Tetragonal Dy2NiGa12 from first principles

The starting structure is that of Ce2NiGa12 (P4/nbm), with Ce replaced by Dy.

Method
VASP relaxed the atoms and the lattice in PBE, with PBE PAW potentials (Ni_pv, Ga_d, Dy_3), a 520 eV cutoff, Gaussian smearing of 0.1 eV and 5×5×2 k-points along the computed cell's own vectors. The spins are collinear and spin–orbit coupling is left out, so no moment has an orbital part. An atom's moment is the part within a sphere round it, so the atoms' moments needn't add up to the cell's.

Computing times, on virtual CPUs of a shared Intel Xeon server
Method | k-points | Work | Runs | Total CPU time
PBE (VASP) | 5×5×2 | 1 cell of 30 atoms, relaxed | 5 | 6.4 h
A total includes any relaxation, mostly from another method's geometry, and further runs for band edges, spin states, other properties or references, whose cells and meshes can differ.

The 4f electrons of Dy are frozen in the core, as in Dy³⁺, so no computed moment includes theirs. By Hund's rules the free ion has 10 μB, from spin and orbit together, and a crystal's field can lower that. The PBE formation energy is against the pure elements, each relaxed by the same method, and has no fitted corrections. In a test on known compounds, such values lay typically 0.05 eV per atom from measured enthalpies, and over 0.18 in one case of ten. It doesn't show whether the crystal is stable against other compounds.

Structure
The crystal is tetragonal, P4/nbm (No. 125, origin choice 1), with a = 6.005 Å, c = 15.404 Å. These and the sites are of the conventional cell, and the computed one has 30 atoms.

Element | Site | Position | Spin moment in PBE, without the 4f electrons of Dy (μB)
Ni | 2c | 0, 1/2, 0 | 0.00
Ga | 8m | 0.1678, 0.3322, 0.4285 | 0.00
Ga | 4g | 0, 0, 0.3413 | 0.00
Ga | 8m | 0.2504, 0.2496, 0.0850 | 0.00
Ga | 4g | 0, 0, 0.1845 | 0.00
Dy | 4h | 0, 1/2, 0.2435 | 0.00

Results
Property | Method and value
Net spin moment of the 30-atom cell, without the 4f electrons of Dy | PBE gives 0.00 μB
Formation energy | PBE gives −0.359 eV/atom
Volume | PBE gives 18.51 Å³ per atom

In PBE the state given has no atom with a moment of 0.1 μB or more, and no gap or one of under 0.1 eV. Its spins started with sizes of 1.5 μB on Ni. The crystal was first relaxed from a start with parallel spins, and one other pattern of signs was then tried at that geometry. That ended with much the same moments as the first. An order that wasn't tried may lie lower. The relaxation kept the symmetry of the atoms and their starting spins. Any distortions of under 0.02 Å were then averaged out.